Relaxed structures: CaCdSn2

Biaxial strain was applied to CaCdSn2 in the (001) plane. Positive strain is tensile. The atoms and the rest of the lattice relaxed, so that the only stress is the imposed one.

CaCdSn2 (P4/mmm), -1.2% biaxial strain in the (001) plane, relaxed in PBE (VASP):
{"group": "P4/mmm", "cell": {"a": 4.732, "c": 4.626}, "sites": [["Ca", "1a", 0, 0, 0], ["Cd", "1c", 0.5, 0.5, 0], ["Sn", "2e", 0, 0.5, 0.5]]}

CaCdSn2 (P4/mmm), +1.2% biaxial strain in the (001) plane, relaxed in PBE (VASP):
{"group": "P4/mmm", "cell": {"a": 4.847, "c": 4.526}, "sites": [["Ca", "1a", 0, 0, 0], ["Cd", "1c", 0.5, 0.5, 0], ["Sn", "2e", 0, 0.5, 0.5]]}

CaCdSn2 (P4/mmm), +2.4% biaxial strain in the (001) plane, relaxed in PBE (VASP):
{"group": "P4/mmm", "cell": {"a": 4.905, "c": 4.489}, "sites": [["Ca", "1a", 0, 0, 0], ["Cd", "1c", 0.5, 0.5, 0], ["Sn", "2e", 0, 0.5, 0.5]]}

CaCdSn2 (P4/mmm), +2.4% biaxial strain in the (001) plane, other dimensions held, relaxed in PBE (VASP):
{"group": "P4/mmm", "cell": {"a": 4.905, "c": 4.572}, "sites": [["Ca", "1a", 0, 0, 0], ["Cd", "1c", 0.5, 0.5, 0], ["Sn", "2e", 0, 0.5, 0.5]]}
